Relaxed structures: ScCu2InO4

One point defect at a time was put into ScCu2InO4: In-on-Sc antisite; In-on-Cu antisite (site 2 of 2); O interstitial. The perfect cell has 32 atoms. Its lattice was held, and the atoms relaxed.

A neutral In-on-Sc antisite in ScCu2InO4 (P2/m), 32-atom cell, relaxed in PBE (VASP):
{"group": "C2/m", "cell": {"a": 11.494, "b": 13.211, "c": 6.962, "beta": 123.76}, "sites": [["Cu", "2a", 0, 0, 0], ["Cu", "2b", 0, 0.5, 0], ["Cu", "4g", 0, 0.2506, 0], ["Cu", "8j", 0.2477, 0.1269, 0.997], ["In", "2d", 0, 0.5, 0.5], ["In", "8j", 0.2485, 0.1255, 0.497], ["O", "4i", 0.1008, 0, 0.3175], ["O", "4i", 0.1065, 0.5, 0.3182], ["O", "8j", 0.1014, 0.2505, 0.3181], ["O", "8j", 0.1387, 0.1247, 0.6785], ["O", "8j", 0.1431, 0.3713, 0.6841], ["Sc", "2c", 0, 0, 0.5], ["Sc", "4h", 0, 0.248, 0.5]]}

A neutral In-on-Cu antisite (site 2 of 2) in ScCu2InO4 (P2/m), 32-atom cell, relaxed in PBE (VASP):
32
Lattice="3.8498 0 5.8007 -5.7468 6.6055 -0.0185 -5.7468 -6.6055 -0.0185" pbc="T T T"
Cu -5.713 -6.585 0.026
Cu -5.84 -3.238 -0.011
Cu -8.585 -1.916 -0.019
Cu -2.868 -1.575 0
In -8.718 0.742 -0.025
Cu -2.864 1.794 -0.001
Cu -5.696 3.379 0.003
O -5.83 -3.28 1.827
O -2.815 -1.611 1.823
O -5.849 0.021 1.816
O -2.797 1.708 1.825
O -5.826 3.374 1.834
O -8.576 -1.67 1.862
O -0.034 0.039 1.901
O -8.583 1.728 1.93
In -3.844 0.038 2.771
In -3.838 -3.261 2.871
Sc -6.706 -1.637 2.892
Sc -0.962 -1.603 2.914
Sc -6.708 1.726 2.873
Sc -0.961 1.687 2.913
In -3.824 3.345 2.905
In 1.925 0.036 3.016
O -4.818 1.72 3.821
O -4.819 -1.664 3.902
O -1.908 0.04 3.918
O -1.843 -3.24 3.958
O 0.905 -1.611 3.978
O -7.581 0.024 3.951
O 0.89 1.706 3.976
O -1.839 3.328 3.969
Cu -2.015 0.009 5.766

A neutral O interstitial in ScCu2InO4 (P2/m), 32-atom cell, spin-polarized, relaxed in PBE (VASP):
33
Lattice="3.8498 0 5.8007 -5.7468 6.6055 -0.0185 -5.7468 -6.6055 -0.0185" pbc="T T T"
Cu -8.673 -1.651 -0.027
Cu -8.71 1.595 -0.002
Cu -2.963 1.708 0.016
O -6.752 4.954 0.226
O -5.773 -3.307 1.75
O -5.773 0.004 1.75
O -8.578 -1.651 1.808
O -3.017 -1.651 1.811
O 0.071 0.137 1.825
O -8.581 1.647 1.828
O -2.835 1.655 1.846
O -5.676 3.166 1.807
Sc -0.958 -1.651 2.481
Sc -6.674 -1.651 2.743
Sc -6.689 1.655 2.849
In -3.841 -3.305 2.917
In -3.841 0.002 2.917
Sc -0.942 1.648 2.868
In -3.805 3.305 2.939
In 1.942 -0.003 2.957
O -1.822 -3.255 3.83
O 0.828 -1.651 3.848
O -1.822 -0.047 3.83
O -4.889 -1.651 3.939
O -7.551 0.003 3.861
O -1.804 3.299 3.879
O -4.834 1.631 3.965
O 0.912 1.671 3.984
Cu -1.806 -3.246 5.691
Cu 0.87 -1.651 5.731
Cu -1.806 -0.057 5.691
Cu -7.56 -0.017 5.728
Cu -1.813 3.32 5.747
